Mn6IrGe4 (R-3m)

The starting structure is that of LiFe6Ge4 (R-3m), with Fe replaced by Mn, and Li replaced by Ir.

VASP relaxed the atoms and the lattice in PBE, with PBE PAW potentials (Mn_pv, Ge_d, Ir), a 520 eV cutoff, Gaussian smearing of 0.1 eV and 6×6×6 k-points along the computed cell's own vectors. The spins are collinear and spin–orbit coupling is left out, so no moment has an orbital part. An atom's moment is the part within a sphere round it, so the atoms' moments needn't add up to the cell's. In a test, such moments on V to Ni lay typically 0.2 to 0.4 μB from measured ordered moments. In a test, a search of spin orders like the one below ended with antiparallel spins for three in four known antiferromagnets, and with parallel ones for seven in eight ferromagnets.

Computing times, on virtual CPUs of a shared server
Method | k-points | Work | Runs | Total CPU time
PBE (VASP) | 6×6×6 | 1 cell of 11 atoms, relaxed | 7 | 6.2 h
A total includes any relaxation, mostly from another method's geometry, and further runs for band edges, spin states, other properties or references, whose cells and meshes can differ.

A machine-learned potential finds that the relaxed structure, once disturbed, distorts and gains about 76 meV per atom or more. The PBE formation energy is against the pure elements, each relaxed by the same method, and has no fitted corrections. In a test on known compounds, such values lay typically 0.05 eV per atom from measured enthalpies, and over 0.18 in one case of ten.

The crystal is trigonal (R-3m). Its 11-atom cell in extended XYZ format, in Å:
11
Lattice="2.579 4.4669 0 -2.579 4.4669 0 0 -2.978 6.5319" pbc="T T T"
Mn 1.273 2.243 2.033
Mn 0 1.508 4.499
Mn 1.273 3.713 4.499
Mn -1.273 3.713 4.499
Mn -1.273 2.243 2.033
Mn 0 4.448 2.033
Ge 0 5.956 4.026
Ge 0 5.956 0.023
Ge 0 0 6.509
Ge 0 0 2.506
Ir 0 0 0

Spin moments in μB, in the same order of atoms:
PBE: 2.49 2.49 2.49 2.49 2.49 2.49 −0.14 −0.09 −0.09 −0.14 0.45

Property | Method and value
Net spin moment of the 11-atom cell | PBE gives 15.17 μB
Formation energy | PBE gives 0.021 eV/atom
Volume | PBE gives 13.68 Å³ per atom

In PBE the state given has parallel spins, and no gap or one of under 0.1 eV. Its spins started with sizes of 4 μB on Mn. The crystal was first relaxed from a start with parallel spins, and two other patterns of signs were then tried at that geometry. The first state is the one given. The nearest other had antiparallel spins that cancel, and lay 16 meV per atom of Mn above it. An order that wasn't tried may lie lower. The relaxation kept the symmetry of the atoms and their starting spins. Any distortions of under 0.02 Å were then averaged out.

As the formation energy is positive, the crystal is unstable against its elements in this method.